Relaxed structures: PdCu

In PdCu, every Cu atom was replaced by Be, Mg or Ca. Each began in the structure of PdCu, and the atoms and the lattice relaxed within its symmetry.

PdCu (Pm-3m), relaxed in SCAN (GPAW):
{"group": "Pm-3m", "cell": {"a": 2.977}, "sites": [["Cu", "1a", 0, 0, 0], ["Pd", "1b", 0.5, 0.5, 0.5]]}

PdBe (Pm-3m), relaxed in SCAN (GPAW):
{"group": "Pm-3m", "cell": {"a": 2.802}, "sites": [["Be", "1a", 0, 0, 0], ["Pd", "1b", 0.5, 0.5, 0.5]]}

PdBe (Pm-3m), held on the lattice of PdCu, relaxed in PBEsol (VASP):
{"group": "Pm-3m", "cell": {"a": 2.962}, "sites": [["Be", "1a", 0, 0, 0], ["Pd", "1b", 0.5, 0.5, 0.5]]}

PdBe (Pm-3m), held on the lattice of PdCu, relaxed in PBE (Quantum ESPRESSO):
{"group": "Pm-3m", "cell": {"a": 3.011}, "sites": [["Be", "1a", 0, 0, 0], ["Pd", "1b", 0.5, 0.5, 0.5]]}

PdBe (Pm-3m), held on the lattice of PdCu, relaxed in SCAN (GPAW):
{"group": "Pm-3m", "cell": {"a": 2.977}, "sites": [["Be", "1a", 0, 0, 0], ["Pd", "1b", 0.5, 0.5, 0.5]]}
